Relaxed structures from a DFT study of interstitial O in GeTe (R3m)

They can include metastable forms and reference structures, such as a clean host or a free molecule. Learned potentials proposed many of the starting structures, and made any amorphous part.

A periodic cell (Ge25OTe25, charge -2), relaxed in r2SCAN+rVV10:
51
Lattice="0 0 -10.8076 10.4285 6.0209 -3.6025 0 -12.0418 -3.6025" pbc="T T T"
Ge 10.294 -1.155 -14.47
Ge 8.328 -4.868 -14.413
Te 6.279 -6.055 -12.994
Te 2.12 -6.015 -12.961
Te 6.309 1.21 -13.019
Te 8.449 4.879 -13.016
Te 0.135 -9.578 -12.93
Te 4.192 -2.461 -12.927
Te 8.342 -2.421 -12.92
Ge 6.37 3.674 -11.139
Ge 4.245 -0.053 -10.986
Ge 8.314 0.012 -10.892
Ge 4.076 -7.774 -10.777
Ge 6.201 -3.62 -10.793
Ge 10.394 -3.623 -10.844
Ge 2.127 -3.544 -10.804
Ge 10.378 3.624 -10.81
Te 4.322 2.492 -9.831
Te 6.285 -1.181 -9.355
Te 8.325 2.44 -9.389
Te 4.189 -4.811 -9.297
Te 8.344 -4.798 -9.272
Te 0.021 -4.742 -9.309
Te 10.395 -1.161 -9.325
Te 2.202 -1.121 -9.334
Te 10.384 5.993 -9.168
Te 1.869 -8.34 -9.103
Ge 2.039 -6.001 -7.26
Ge 6.289 -5.988 -7.326
Ge 4.147 -2.552 -7.264
Ge 8.433 4.864 -7.269
Ge 8.43 -2.412 -7.199
Ge 10.394 1.153 -7.19
Ge 5.737 1.391 -7.174
Ge 2.296 1.324 -6.994
O 3.994 2.305 -6.983
Te 4.201 -7.188 -5.812
Te 2.074 -3.609 -5.712
Te 6.331 -3.634 -5.702
Te 8.356 0.012 -5.692
Te 6.367 3.676 -5.598
Te 4.142 -0.233 -5.501
Ge 2.076 -8.345 -3.782
Ge 4.153 2.394 -3.757
Ge 4.17 -4.853 -3.686
Ge 6.25 -1.261 -3.656
Ge 8.388 2.419 -3.724
Ge 2.061 -1.232 -3.639
Te 2.093 1.206 -2.157
Te 0.02 -2.419 -2.066
Ge 0.091 0.052 -0.088

A periodic cell (Ge25OTe25), relaxed in r2SCAN+rVV10:
51
Lattice="0 0 -10.8076 10.4285 6.0209 -3.6025 0 -12.0418 -3.6025" pbc="T T T"
Ge 8.273 -4.813 -14.452
Te 2.127 -6.016 -12.965
Te 6.236 -6.002 -12.991
Te 4.173 -2.372 -13.017
Te 8.367 -2.393 -12.952
Te 6.279 1.219 -12.964
Te 8.385 4.835 -12.972
Te 0.078 -9.64 -12.934
Te 10.001 -6.226 -12.703
Ge 6.263 3.615 -10.965
Ge 10.378 -3.673 -10.88
Ge 6.245 -3.62 -10.884
Ge 4.19 -0.008 -10.93
Ge 8.329 -0.032 -10.866
Ge 0.01 -7.231 -10.844
Ge 4.136 -7.207 -10.848
Ge 2.099 -3.602 -10.844
Ge 10.311 3.573 -10.781
Te 2.131 -8.4 -9.35
Te 4.211 -4.796 -9.354
Te 2.156 -1.166 -9.402
Te 6.289 -1.203 -9.359
Te 4.271 2.447 -9.445
Te 8.333 2.364 -9.366
Te 0.037 -4.79 -9.345
Te 8.339 -4.807 -9.311
Ge 2.267 1.301 -7.39
Ge 2.064 -6.01 -7.267
Ge 6.262 -6.04 -7.258
Ge 4.162 -2.374 -7.258
Ge 8.366 -2.423 -7.243
Ge 6.334 1.137 -7.238
Ge 8.28 4.755 -7.052
O 1.354 0.177 -6.258
Te 0.023 -7.233 -5.769
Te 4.196 -7.222 -5.751
Te 2.084 -3.583 -5.756
Te 6.279 -3.6 -5.769
Te 4.33 0.039 -5.769
Te 8.427 -0.004 -5.743
Te 6.244 3.586 -5.679
Ge 2.111 -8.438 -3.676
Ge 0.021 -4.838 -3.683
Ge 4.152 -4.821 -3.686
Ge 1.991 -1.208 -3.668
Ge 6.243 -1.194 -3.709
Ge 8.352 2.42 -3.656
Ge 4.153 2.393 -3.645
Te 0.011 -2.433 -2.088
Te 2.086 1.202 -2.132
Ge 0.04 0.012 -0.077

A periodic cell (Ge25OTe25, charge -1, atomic moments summing to 0.6 μB), relaxed in r2SCAN+rVV10:
51
Lattice="0 0 -10.8076 10.4285 6.0209 -3.6025 0 -12.0418 -3.6025" pbc="T T T"
Ge 8.294 -4.816 -14.45
Te 2.133 -6.024 -12.955
Te 6.235 -5.991 -12.991
Te 4.158 -2.355 -13.027
Te 8.394 4.839 -12.982
Te 0.07 -9.643 -12.92
Te 8.393 -2.398 -12.932
Te 6.306 1.216 -12.949
Te 9.982 -6.2 -12.626
Ge 6.281 3.617 -10.961
Ge 10.369 -3.709 -10.908
Ge 2.082 -3.606 -10.862
Ge 6.225 -3.613 -10.894
Ge 4.182 0.008 -10.943
Ge 8.342 -0.035 -10.864
Ge 0.013 -7.238 -10.839
Ge 4.125 -7.219 -10.825
Ge 10.349 3.64 -10.772
Te 4.2 -4.79 -9.352
Te 2.149 -1.169 -9.407
Te 6.291 -1.186 -9.355
Te 8.361 2.377 -9.367
Te 4.294 2.453 -9.439
Te 2.128 -8.409 -9.343
Te 0.037 -4.789 -9.342
Te 8.313 -4.819 -9.342
Ge 2.259 1.267 -7.403
Ge 6.266 -6.058 -7.268
Ge 2.055 -6.019 -7.253
Ge 4.172 -2.379 -7.257
Ge 8.362 -2.449 -7.252
Ge 6.331 1.144 -7.216
Ge 8.223 4.718 -7.154
O 1.397 0.184 -6.241
Te 2.098 -3.562 -5.752
Te 6.281 -3.606 -5.764
Te 2.069 -10.839 -5.726
Te 0.028 -7.223 -5.744
Te 4.193 -7.219 -5.734
Te 4.363 0.019 -5.742
Te 8.431 -0.007 -5.743
Te 10.417 3.604 -5.723
Te 6.17 3.56 -5.597
Ge 2.123 -8.45 -3.685
Ge 0.016 -4.856 -3.697
Ge 4.141 -4.817 -3.675
Ge 1.952 -1.16 -3.712
Ge 6.237 -1.199 -3.706
Ge 4.201 2.401 -3.669
Ge 8.359 2.425 -3.671
Ge 0.059 0.017 -0.119

A periodic cell (Ge25OTe25), relaxed in r2SCAN+rVV10:
51
Lattice="0 0 -10.8076 10.4285 6.0209 -3.6025 0 -12.0418 -3.6025" pbc="T T T"
Ge 10.423 -1.236 -14.463
Ge 8.226 -4.91 -14.419
Te 0.052 -9.639 -12.958
Te 2.088 -6.029 -12.962
Te 6.206 -6.039 -12.981
Te 4.144 -2.409 -12.978
Te 8.355 -2.442 -12.966
Te 8.35 4.816 -12.966
Te 6.248 1.187 -12.943
Ge 2.196 -10.705 -10.932
Ge 10.381 -3.718 -10.904
Ge 6.237 -3.617 -10.875
Ge 4.158 -0.011 -10.864
Ge 8.317 -0.046 -10.886
Ge 10.388 3.519 -10.872
Ge 6.242 3.578 -10.949
Ge 4.151 -7.138 -10.839
Ge 2.063 -3.597 -10.833
Ge 8.239 -7.283 -10.646
O 0.93 -10.99 -9.621
Te 2.194 -8.309 -9.371
Te -0.001 -4.821 -9.356
Te 6.277 -1.212 -9.355
Te 4.242 2.435 -9.419
Te 8.34 2.359 -9.391
Te 4.203 -4.761 -9.337
Te 8.313 -4.83 -9.295
Te 2.091 -1.177 -9.321
Te 10.011 5.738 -9.11
Ge 2.068 -6.043 -7.267
Ge 6.249 -6.042 -7.259
Ge 10.395 1.165 -7.273
Ge 4.15 -2.408 -7.242
Ge 8.34 -2.437 -7.222
Ge 6.237 1.141 -7.238
Te 0.022 -7.282 -5.804
Te 4.172 -7.242 -5.743
Te 2.093 -3.614 -5.745
Te 6.27 -3.619 -5.742
Te 4.213 0.012 -5.744
Te 8.367 -0.008 -5.74
Te 6.201 3.58 -5.662
Te 10.421 3.573 -5.696
Ge 2.078 -8.448 -3.694
Ge 4.112 -4.844 -3.667
Ge 1.983 -1.233 -3.656
Ge 6.222 -1.247 -3.666
Ge 10.423 6.017 -3.66
Ge 4.121 2.365 -3.629
Ge 8.302 2.39 -3.644
Te 2.056 1.175 -2.123

A periodic cell (Ge25OTe25), relaxed in r2SCAN+rVV10:
51
Lattice="0 0 -10.8076 10.4285 6.0209 -3.6025 0 -12.0418 -3.6025" pbc="T T T"
Te 8.327 -7.198 -16.552
Ge 6.282 -8.373 -14.492
Ge 8.346 -4.777 -14.529
Ge 10.384 -1.17 -14.486
Te 0.015 -9.595 -12.972
Te 4.2 -9.578 -12.973
Te 2.114 -5.977 -12.957
Te 6.322 -5.962 -12.993
Te 4.213 -2.365 -12.96
Te 8.358 -2.358 -12.968
Te 10.42 1.264 -12.998
Te 6.258 1.22 -12.917
Ge 2.089 -10.804 -10.975
Ge 2.077 -3.601 -10.887
Ge 6.279 -3.606 -10.856
Ge 4.159 0.043 -10.863
Ge 4.071 -7.263 -10.787
Ge 10.398 -3.504 -10.84
Ge 8.343 0.044 -10.849
O 7.19 -7.479 -9.871
Te 0.084 -11.949 -9.461
Te 2.025 -8.384 -9.384
Te 4.191 -4.794 -9.361
Te 8.44 -4.688 -9.376
Te 2.096 -1.155 -9.365
Te 6.274 -1.161 -9.372
Te 8.377 2.507 -9.35
Te 5.83 -8.668 -9.092
Ge 8.528 4.923 -7.429
Ge 6.197 -6.075 -7.278
Ge 2.072 -5.971 -7.293
Ge 10.396 -6.005 -7.256
Ge 0.002 -2.362 -7.301
Ge 4.153 -2.403 -7.288
Ge 8.333 -2.405 -7.322
Ge 6.195 1.171 -7.222
Ge 10.427 1.241 -7.248
Ge 4.083 -9.646 -7.049
Te 2.103 -3.553 -5.767
Te 6.279 -3.607 -5.815
Te 4.162 -0.008 -5.788
Te 8.354 0.044 -5.758
Te 2.049 -10.815 -5.681
Te 4.147 -7.181 -5.703
Te 0.033 -7.133 -5.748
Ge 2.094 -8.404 -3.657
Ge 6.252 -1.187 -3.69
Ge 8.254 2.422 -3.685
Ge 4.187 -4.792 -3.647
Ge 2.099 -1.225 -3.646
Te 0.07 -2.358 -2.164

A periodic cell (Ge50OTe50, charge -2), relaxed in r2SCAN+rVV10:
101
Lattice="10.4285 -6.0209 -7.205 0 12.0418 -7.205 10.4285 6.0209 7.205" pbc="T T T"
Ge 10.423 3.596 -10.811
Ge 8.385 7.125 -10.809
Ge 12.866 7.376 -10.684
O 14.561 8.364 -10.504
Te 10.397 -1.134 -9.414
Te 12.485 2.422 -9.365
Te 8.337 2.463 -9.381
Te 6.247 6.053 -9.387
Te 4.163 9.632 -9.435
Te 8.292 9.67 -9.366
Te 10.404 6.055 -9.291
Te 14.588 5.808 -9.172
Te 12.292 9.789 -9.205
Te 16.864 9.784 -9.226
Ge 8.406 4.815 -7.309
Ge 14.613 8.302 -7.266
Ge 8.328 11.995 -7.25
Ge 10.458 1.133 -7.248
Ge 12.517 4.713 -7.215
Ge 10.421 8.341 -7.248
Ge 6.251 8.421 -7.219
Ge 12.501 11.995 -7.216
Ge 16.717 11.988 -7.229
Te 10.469 -3.551 -5.793
Te 12.512 0.016 -5.789
Te 8.338 0.054 -5.777
Te 6.256 3.667 -5.781
Te 10.406 3.653 -5.759
Te 4.162 7.271 -5.767
Te 8.316 7.282 -5.753
Te 12.511 7.255 -5.773
Te 16.685 7.253 -5.775
Te 2.13 10.923 -5.789
Te 6.219 10.914 -5.797
Te 10.394 10.89 -5.752
Te 14.602 10.855 -5.803
Te 18.803 10.888 -5.765
Te 14.597 3.623 -5.735
Ge 4.177 2.354 -3.754
Ge 6.25 -1.299 -3.7
Ge 8.361 2.364 -3.711
Ge 2.07 5.955 -3.703
Ge 6.289 5.962 -3.706
Ge 10.473 5.979 -3.693
Ge 14.612 5.952 -3.666
Ge 18.753 5.974 -3.678
Ge 14.602 13.157 -3.688
Ge 14.574 -1.753 -3.574
Ge 10.35 -1.23 -3.614
Ge 12.557 2.329 -3.631
Ge 16.654 2.32 -3.63
Ge 4.174 9.502 -3.593
Ge 8.359 9.626 -3.602
Ge 12.519 9.594 -3.638
Ge 16.693 9.589 -3.643
Ge 10.387 13.144 -3.61
Ge 5.818 13.417 -3.521
Te 6.268 1.256 -2.258
Te 2.068 1.254 -2.248
Te 10.407 1.285 -2.177
Te 18.782 1.276 -2.172
Te 4.169 4.889 -2.245
Te 8.38 4.896 -2.227
Te 12.521 4.876 -2.195
Te 16.683 4.87 -2.189
Te 6.28 8.444 -2.157
Te 10.435 8.487 -2.175
Te 14.6 8.481 -2.175
Te 12.515 12.08 -2.18
Te 10.453 15.697 -2.159
Te 14.595 1.253 -2.139
Te 8.342 12.083 -2.118
Ge 2.018 3.572 -0.253
Ge 6.364 3.574 -0.293
Ge 4.188 -0.096 -0.181
Ge 10.409 3.546 -0.052
Ge 14.607 3.49 -0.115
Ge 10.356 10.844 -0.118
Ge 8.358 14.37 -0.055
Ge 18.811 3.536 -0.038
Ge 4.176 7.124 -0.05
Ge 8.318 7.167 -0.045
Ge 12.515 7.187 -0.034
Ge 16.683 7.181 -0.038
Ge 6.257 10.736 -0.018
Ge 14.596 10.768 -0.035
Ge 12.521 14.449 -0.013
Ge 10.468 18.016 -0.043
Te 4.206 2.49 0.941
Te 8.314 2.473 1.389
Te 12.507 2.478 1.432
Te 16.691 2.471 1.432
Te 6.259 6.035 1.403
Te 10.424 6.082 1.433
Te 14.596 6.078 1.421
Te 8.355 9.679 1.441
Te 12.49 9.692 1.416
Te 10.437 13.31 1.446
Ge 12.513 4.728 3.513
Ge 10.422 8.377 3.504
Ge 8.406 4.786 3.585

A periodic cell (Ge50OTe50), relaxed in r2SCAN+rVV10:
101
Lattice="10.4285 -6.0209 -7.205 0 12.0418 -7.205 10.4285 6.0209 7.205" pbc="T T T"
Ge 12.709 7.253 -10.946
Ge 10.304 3.54 -10.751
Ge 8.256 7.162 -10.826
O 11.751 6.235 -9.774
Te 10.422 -1.151 -9.354
Te 12.494 2.498 -9.359
Te 6.193 6.066 -9.37
Te 14.77 6.108 -9.398
Te 4.169 9.686 -9.368
Te 8.334 9.692 -9.357
Te 12.529 9.71 -9.375
Te 16.695 9.693 -9.375
Te 8.267 2.39 -9.345
Te 9.959 5.856 -9.074
Ge 14.602 8.367 -7.256
Ge 8.359 11.99 -7.252
Ge 10.43 1.127 -7.239
Ge 12.468 4.775 -7.245
Ge 10.399 8.301 -7.233
Ge 6.238 8.379 -7.23
Ge 12.516 11.976 -7.248
Ge 16.689 11.974 -7.23
Ge 8.254 4.706 -7.019
Te 8.339 0.04 -5.757
Te 12.511 0.049 -5.764
Te 14.575 3.691 -5.795
Te 4.161 7.292 -5.752
Te 12.509 7.278 -5.761
Te 16.68 7.282 -5.771
Te 2.119 10.919 -5.792
Te 6.263 10.897 -5.776
Te 10.421 10.873 -5.78
Te 14.593 10.887 -5.765
Te 18.774 10.893 -5.756
Te 10.443 -3.581 -5.738
Te 6.164 3.62 -5.663
Te 10.405 3.645 -5.696
Te 8.303 7.266 -5.712
Ge 16.688 2.35 -3.655
Ge 14.577 13.19 -3.659
Ge 6.263 -1.263 -3.633
Ge 10.435 -1.265 -3.633
Ge 14.615 -1.242 -3.64
Ge 4.162 2.343 -3.595
Ge 12.53 2.346 -3.635
Ge 8.347 2.363 -3.639
Ge 2.076 5.993 -3.612
Ge 6.252 5.964 -3.626
Ge 10.451 5.971 -3.646
Ge 14.602 5.966 -3.643
Ge 18.759 5.952 -3.626
Ge 4.184 9.617 -3.623
Ge 8.36 9.579 -3.614
Ge 12.522 9.584 -3.637
Ge 16.658 9.56 -3.648
Ge 6.36 13.192 -3.649
Ge 10.452 13.187 -3.647
Te 10.433 1.263 -2.172
Te 14.609 1.258 -2.165
Te 18.757 1.256 -2.165
Te 8.344 4.876 -2.173
Te 12.522 4.873 -2.166
Te 16.675 4.863 -2.155
Te 6.254 8.484 -2.161
Te 10.441 8.487 -2.155
Te 14.594 8.484 -2.159
Te 12.516 12.093 -2.159
Te 10.415 15.7 -2.166
Te 2.056 1.251 -2.139
Te 6.25 1.267 -2.147
Te 4.158 4.865 -2.143
Te 8.394 12.085 -2.138
Ge 4.199 -0.041 -0.075
Ge 6.309 3.583 -0.112
Ge 10.444 3.569 -0.064
Ge 6.269 10.79 -0.051
Ge 2.118 3.543 -0.043
Ge 18.795 3.536 -0.018
Ge 14.599 3.558 -0.028
Ge 16.666 7.128 -0.012
Ge 4.158 7.183 -0.046
Ge 8.346 7.199 -0.029
Ge 12.513 7.172 -0.029
Ge 10.433 10.797 -0.018
Ge 14.551 10.794 -0.002
Ge 8.352 14.405 -0.026
Ge 12.522 14.43 -0.022
Ge 10.454 18.012 -0.034
Te 4.25 2.494 1.36
Te 8.372 2.487 1.397
Te 12.503 2.461 1.43
Te 16.677 2.458 1.448
Te 6.254 6.092 1.425
Te 10.433 6.083 1.442
Te 8.342 9.686 1.445
Te 14.586 6.063 1.457
Te 12.501 9.69 1.464
Te 10.42 13.32 1.458
Ge 8.343 4.762 3.552
Ge 12.508 4.752 3.579
Ge 10.421 8.365 3.577

A periodic cell (Ge50OTe50, charge -1, atomic moments summing to 0.6 μB), relaxed in r2SCAN+rVV10:
101
Lattice="10.4285 -6.0209 -7.205 0 12.0418 -7.205 10.4285 6.0209 7.205" pbc="T T T"
Ge 12.672 7.221 -10.947
Ge 8.272 7.16 -10.812
Ge 10.312 3.583 -10.716
O 11.694 6.22 -9.811
Te 12.48 2.496 -9.355
Te 6.182 6.073 -9.381
Te 14.746 6.104 -9.391
Te 4.152 9.681 -9.357
Te 12.511 9.697 -9.369
Te 16.674 9.691 -9.363
Te 10.399 -1.143 -9.343
Te 8.257 2.4 -9.343
Te 8.323 9.693 -9.344
Te 9.89 5.844 -8.989
Ge 12.422 4.803 -7.297
Ge 10.386 8.238 -7.281
Ge 14.591 8.359 -7.258
Ge 10.417 1.126 -7.224
Ge 6.232 8.346 -7.226
Ge 8.352 11.985 -7.226
Ge 12.482 11.968 -7.242
Ge 16.671 11.967 -7.23
Ge 8.24 4.66 -7.017
Te 12.495 0.049 -5.756
Te 14.551 3.693 -5.803
Te 12.49 7.263 -5.779
Te 16.667 7.277 -5.769
Te 2.104 10.906 -5.806
Te 6.249 10.889 -5.761
Te 10.405 10.885 -5.751
Te 14.573 10.886 -5.753
Te 10.422 -3.578 -5.741
Te 8.32 0.044 -5.747
Te 10.422 3.64 -5.676
Te 8.294 7.245 -5.705
Te 4.144 7.284 -5.741
Te 18.756 10.895 -5.75
Te 6.09 3.604 -5.612
Ge 16.651 2.354 -3.655
Ge 16.644 9.56 -3.652
Ge 10.43 13.15 -3.663
Ge 6.335 13.175 -3.653
Ge 14.553 13.174 -3.664
Ge 6.249 -1.281 -3.625
Ge 10.422 -1.277 -3.63
Ge 14.6 -1.248 -3.63
Ge 4.16 2.342 -3.608
Ge 8.346 2.349 -3.634
Ge 12.51 2.354 -3.647
Ge 6.241 5.947 -3.625
Ge 10.439 5.945 -3.646
Ge 14.596 5.949 -3.641
Ge 2.051 5.981 -3.609
Ge 18.739 5.955 -3.615
Ge 4.169 9.613 -3.618
Ge 8.345 9.564 -3.616
Ge 12.503 9.569 -3.624
Te 10.428 1.261 -2.159
Te 14.593 1.261 -2.151
Te 18.72 1.263 -2.154
Te 8.339 4.87 -2.17
Te 12.517 4.867 -2.153
Te 6.238 8.477 -2.155
Te 14.582 8.476 -2.153
Te 12.495 12.072 -2.159
Te 10.394 15.704 -2.156
Te 2.028 1.246 -2.121
Te 6.245 1.263 -2.145
Te 4.136 4.867 -2.14
Te 16.657 4.862 -2.145
Te 10.418 8.476 -2.148
Te 8.366 12.082 -2.141
Ge 4.193 -0.053 -0.075
Ge 6.279 3.575 -0.117
Ge 10.43 3.565 -0.06
Ge 6.246 10.775 -0.055
Ge 10.436 18.002 -0.052
Ge 2.094 3.537 -0.045
Ge 14.579 3.541 -0.034
Ge 18.771 3.529 -0.013
Ge 16.639 7.14 0.011
Ge 4.143 7.186 -0.036
Ge 8.33 7.192 -0.02
Ge 12.492 7.164 -0.018
Ge 10.406 10.804 -0.015
Ge 14.536 10.771 0.02
Ge 8.342 14.402 -0.025
Ge 12.504 14.415 -0.023
Te 4.231 2.496 1.37
Te 8.351 2.495 1.406
Te 12.486 2.459 1.438
Te 6.235 6.095 1.434
Te 16.669 2.454 1.468
Te 10.412 6.08 1.455
Te 14.561 6.052 1.469
Te 8.325 9.683 1.451
Te 12.466 9.684 1.478
Te 10.409 13.316 1.468
Ge 12.489 4.75 3.597
Ge 8.327 4.759 3.567
Ge 10.396 8.36 3.592

A periodic cell (Ge50OTe50, charge -2), relaxed in r2SCAN+rVV10:
101
Lattice="10.4285 -6.0209 -7.205 0 12.0418 -7.205 10.4285 6.0209 7.205" pbc="T T T"
Ge 10.421 3.656 -10.811
Ge 8.385 7.183 -10.82
Ge 12.903 7.448 -10.725
O 14.593 8.426 -10.48
Te 10.395 -1.189 -9.427
Te 8.33 2.403 -9.388
Te 12.489 2.374 -9.375
Te 6.256 6.001 -9.393
Te 4.17 9.587 -9.434
Te 8.295 9.616 -9.384
Te 10.42 6.013 -9.323
Te 14.597 5.773 -9.213
Te 12.294 9.749 -9.211
Te 16.899 9.748 -9.215
Ge 8.415 4.85 -7.312
Ge 14.599 8.415 -7.257
Ge 10.459 1.179 -7.235
Ge 12.506 4.787 -7.232
Ge 10.412 8.421 -7.228
Ge 6.256 8.455 -7.229
Te 10.466 -3.606 -5.803
Te 8.337 -0.001 -5.782
Te 12.519 -0.045 -5.807
Te 6.266 3.615 -5.787
Te 10.419 3.594 -5.769
Te 14.599 3.575 -5.764
Te 4.17 7.214 -5.778
Te 8.328 7.216 -5.766
Te 12.521 7.217 -5.788
Te 16.678 7.217 -5.788
Te 10.403 10.844 -5.762
Te 14.6 10.824 -5.788
Te 18.796 10.846 -5.762
Te 2.118 10.858 -5.799
Te 6.224 10.855 -5.802
Ge 4.173 2.388 -3.756
Ge 6.242 -1.237 -3.7
Ge 8.348 2.42 -3.693
Ge 2.067 6.015 -3.689
Ge 6.275 6.017 -3.691
Ge 10.455 6.031 -3.673
Ge 18.744 6.029 -3.673
Ge 14.6 13.202 -3.675
Ge 10.349 -1.168 -3.612
Ge 12.562 2.391 -3.611
Ge 16.636 2.388 -3.611
Ge 14.6 6.008 -3.639
Ge 4.171 9.547 -3.61
Ge 12.505 9.624 -3.64
Ge 16.69 9.625 -3.64
Ge 8.351 9.679 -3.607
Ge 10.384 13.203 -3.615
Ge 14.595 -1.692 -3.53
Ge 5.846 13.474 -3.533
Te 2.079 1.186 -2.251
Te 6.264 1.186 -2.251
Te 10.41 1.237 -2.174
Te 18.789 1.232 -2.174
Te 4.171 4.814 -2.25
Te 8.376 4.834 -2.223
Te 12.524 4.823 -2.181
Te 16.676 4.821 -2.181
Te 6.284 8.392 -2.171
Te 10.441 8.423 -2.182
Te 14.599 8.421 -2.174
Te 12.516 12.021 -2.188
Te 10.473 15.636 -2.179
Te 14.598 1.213 -2.117
Te 8.348 12.034 -2.122
Ge 4.17 -0.087 -0.22
Ge 2.027 3.635 -0.225
Ge 6.319 3.632 -0.23
Ge 14.599 3.519 -0.116
Ge 10.353 10.874 -0.111
Ge 8.317 0.005 -0.044
Ge 12.499 0.001 -0.02
Ge 16.698 0.001 -0.022
Ge 10.396 3.592 -0.032
Ge 18.804 3.592 -0.029
Ge 4.17 7.181 -0.048
Ge 8.313 7.201 -0.03
Ge 12.527 7.231 -0.029
Ge 16.67 7.231 -0.029
Ge 6.262 10.809 -0.027
Ge 14.598 10.822 -0.028
Ge 8.359 14.444 -0.023
Ge 12.512 14.48 -0.024
Te 4.176 2.396 0.951
Te 8.307 2.417 1.398
Te 12.505 2.419 1.432
Te 16.693 2.418 1.433
Te 6.252 5.979 1.394
Te 10.433 6.019 1.423
Te 14.599 6.006 1.415
Te 8.349 9.616 1.433
Te 12.502 9.637 1.417
Te 10.444 13.238 1.438
Ge 12.526 4.783 3.506
Ge 10.421 8.438 3.512
Ge 8.418 4.851 3.59
Ge 10.454 6.027 7.161

A periodic cell (Ge50OTe50), relaxed in r2SCAN+rVV10:
101
Lattice="10.4285 -6.0209 -7.205 0 12.0418 -7.205 10.4285 6.0209 7.205" pbc="T T T"
Ge 12.683 7.276 -10.921
Ge 8.246 7.243 -10.835
Ge 10.303 3.577 -10.743
O 11.739 6.239 -9.762
Te 10.426 -1.206 -9.362
Te 8.289 2.354 -9.356
Te 12.497 2.433 -9.358
Te 6.209 6.019 -9.381
Te 14.763 6.052 -9.396
Te 4.164 9.635 -9.375
Te 16.699 9.643 -9.376
Te 8.335 9.65 -9.369
Te 12.537 9.666 -9.376
Te 9.937 5.828 -9.104
Ge 8.366 -2.428 -7.216
Ge 10.426 1.188 -7.227
Ge 12.489 4.807 -7.237
Ge 6.242 8.43 -7.228
Ge 10.401 8.355 -7.244
Ge 14.589 8.424 -7.244
Ge 8.244 4.732 -7.01
Te 8.338 -0.014 -5.764
Te 12.515 -0.001 -5.77
Te 14.59 3.634 -5.796
Te 4.163 7.231 -5.758
Te 12.507 7.218 -5.771
Te 16.685 7.234 -5.77
Te 6.263 10.841 -5.771
Te 10.434 10.815 -5.795
Te 14.599 10.835 -5.774
Te 18.77 10.841 -5.762
Te 2.103 10.856 -5.785
Te 10.46 -3.636 -5.744
Te 6.168 3.559 -5.696
Te 10.424 3.585 -5.719
Te 8.316 7.211 -5.726
Ge 10.451 13.235 -3.655
Ge 14.572 13.249 -3.653
Ge 6.252 -1.204 -3.631
Ge 10.441 -1.206 -3.627
Ge 14.603 -1.197 -3.636
Ge 4.149 2.403 -3.59
Ge 8.341 2.412 -3.625
Ge 12.516 2.404 -3.617
Ge 16.692 2.398 -3.633
Ge 2.075 6.041 -3.605
Ge 6.251 6.024 -3.619
Ge 10.442 6.033 -3.63
Ge 14.609 6.024 -3.631
Ge 18.758 5.99 -3.637
Ge 8.348 9.638 -3.621
Ge 12.512 9.63 -3.636
Ge 16.658 9.618 -3.641
Ge 4.18 9.67 -3.618
Ge 6.347 13.245 -3.636
Te 6.254 1.205 -2.154
Te 10.428 1.211 -2.162
Te 14.614 1.212 -2.169
Te 18.769 1.201 -2.168
Te 4.166 4.825 -2.152
Te 8.363 4.832 -2.181
Te 12.528 4.824 -2.168
Te 16.685 4.813 -2.156
Te 6.261 8.428 -2.156
Te 10.437 8.437 -2.163
Te 14.6 8.431 -2.166
Te 8.397 12.038 -2.164
Te 12.522 12.037 -2.167
Te 10.423 15.641 -2.173
Te 2.067 1.19 -2.147
Ge 6.298 3.642 -0.078
Ge 4.185 -0.001 -0.048
Ge 8.35 -0.005 -0.028
Ge 12.519 -0.011 -0.05
Ge 16.684 -0.006 -0.024
Ge 2.104 3.611 -0.025
Ge 10.44 3.622 -0.043
Ge 14.591 3.608 -0.032
Ge 4.163 7.233 -0.034
Ge 8.351 7.236 -0.033
Ge 12.505 7.231 -0.025
Ge 16.653 7.172 -0.012
Ge 14.56 10.846 -0.008
Ge 6.261 10.86 -0.047
Ge 10.43 10.855 -0.007
Ge 8.341 14.459 -0.017
Ge 12.517 14.48 -0.029
Te 4.262 2.445 1.36
Te 8.373 2.422 1.407
Te 12.511 2.407 1.423
Te 16.677 2.41 1.426
Te 6.269 6.048 1.42
Te 10.441 6.029 1.433
Te 14.586 6.012 1.45
Te 8.348 9.634 1.435
Te 12.509 9.645 1.453
Te 10.432 13.265 1.455
Ge 8.343 4.816 3.565
Ge 12.497 4.805 3.577
Ge 10.417 8.423 3.578
Ge 10.44 6.015 7.182

A periodic cell (Ge25OTe25, charge -2), relaxed in r2SCAN+rVV10:
51
Lattice="0 0 -10.8076 10.4285 6.0209 -3.6025 0 -12.0418 -3.6025" pbc="T T T"
Te 8.16 -7.323 -16.606
Ge 8.734 -5.151 -14.639
Ge 6.202 -8.451 -14.407
Ge 10.417 -1.139 -14.384
Ge 0.058 -11.919 -13.861
Te 0.098 -9.155 -13.066
Te 4.146 -9.607 -12.962
Te 2.183 -5.905 -13.007
Te 4.256 -2.377 -12.955
Te 6.291 1.225 -12.975
Te 6.284 -6.032 -12.869
Te 8.416 -2.353 -12.942
O 0.012 -11.84 -11.872
Ge 1.674 -11.066 -10.998
Ge 4.196 -7.236 -10.954
Ge 8.346 -0.055 -11.006
Ge 4.248 -0.018 -10.958
Ge 6.322 -3.694 -10.859
Ge 2.121 -3.603 -10.914
Ge 10.368 3.672 -10.767
Te 4.226 -4.8 -9.359
Te 2.385 -1.248 -9.385
Te 6.339 -1.152 -9.416
Te 2.082 -8.381 -9.307
Te 6.243 -8.417 -9.335
Te 8.386 -4.77 -9.31
Te 0.062 -4.67 -9.321
Te 8.359 2.44 -9.289
Te 10.427 5.983 -8.982
Ge 2.099 -6.09 -7.373
Ge 8.332 -2.35 -7.366
Ge 4.115 -9.651 -7.329
Ge 0 -9.584 -7.284
Ge 6.222 -6.019 -7.342
Ge 6.176 1.18 -7.283
Ge 8.324 4.784 -7.259
Ge 4.227 -2.443 -7.218
Ge 10.417 1.31 -7.248
Te 4.209 -7.156 -5.787
Te 0.046 -7.146 -5.783
Te 6.381 -3.582 -5.762
Te 8.347 0.096 -5.776
Te 2.129 -10.788 -5.731
Te 2.145 -3.568 -5.732
Te 4.205 0.002 -5.696
Ge 2.128 -8.28 -3.815
Ge 4.25 -4.825 -3.674
Ge 6.231 -1.17 -3.744
Ge 8.311 2.333 -3.722
Ge 2.124 -1.26 -3.632
Te 0.052 -2.364 -2.077
